Crystal record: CoPd5Bi2 (Pmma)

The starting structure is that of Pd3Bi (Pmma), with the Pd on one of its sites replaced by Co.

Method
VASP relaxed the atoms and the lattice in PBE, with PBE PAW potentials (Co, Pd, Bi), a 520 eV cutoff, Gaussian smearing of 0.1 eV and 3×5×5 k-points along the computed cell's own vectors. The spins are collinear and spin–orbit coupling is left out, so no moment has an orbital part. An atom's moment is the part within a sphere round it, so the atoms' moments needn't add up to the cell's. In a test, such moments on V to Ni lay typically 0.2 to 0.4 μB from measured ordered moments. In a test, a search of spin orders like the one below ended with antiparallel spins for three in four known antiferromagnets, and with parallel ones for seven in eight ferromagnets.

Computing times, on virtual CPUs of a shared server
Method | k-points | Work | Runs | Total CPU time
PBE (VASP) | 3×5×5 | 1 cell of 16 atoms, relaxed | 3 | 52 min
A total includes any relaxation, mostly from another method's geometry, and further runs for band edges, spin states, other properties or references, whose cells and meshes can differ.

The PBE formation energy is against the pure elements, each relaxed by the same method, and has no fitted corrections. In a test on known compounds, such values lay typically 0.05 eV per atom from measured enthalpies, and over 0.18 in one case of ten. It doesn't show whether the crystal is stable against other compounds.

Results
Property | Method and value
Net spin moment of the 16-atom cell | PBE gives 3.84 μB
Formation energy | PBE gives −0.099 eV/atom
Volume | PBE gives 17.41 Å³ per atom

In PBE the state given has parallel spins, and no gap or one of under 0.1 eV. Its spins started with sizes of 2.5 μB on Co. The crystal was first relaxed from a start with parallel spins, and one other pattern of signs was then tried at that geometry. The first state is the one given. The other had antiparallel spins that cancel, and lay 16 meV per atom of Co above it. An order that wasn't tried may lie lower. The relaxation kept the symmetry of the atoms and their starting spins. Any distortions of under 0.02 Å were then averaged out.

Structure
The crystal is orthorhombic (Pmma). Its 16-atom cell in extended XYZ format, in Å:
16
Lattice="9.514 0 0 0 5.8736 0 0 0 4.985" pbc="T T T"
Co 4.757 2.937 2.492
Co 0 2.937 2.492
Pd 2.378 1.516 3.217
Pd 2.378 4.358 3.217
Pd 7.135 1.516 1.768
Pd 7.135 4.358 1.768
Pd 7.135 0 4.311
Pd 2.378 0 0.674
Pd 4.757 4.356 0
Pd 0 1.518 0
Pd 4.757 1.518 0
Pd 0 4.356 0
Bi 2.378 2.937 0.728
Bi 7.135 2.937 4.257
Bi 0 0 2.492
Bi 4.757 0 2.492

Spin moments in μB, in the same order of atoms:
PBE: 1.79 1.79 0.05 0.05 0.05 0.05 −0.02 −0.02 0.05 0.05 0.05 0.05 −0.02 −0.02 −0.01 −0.01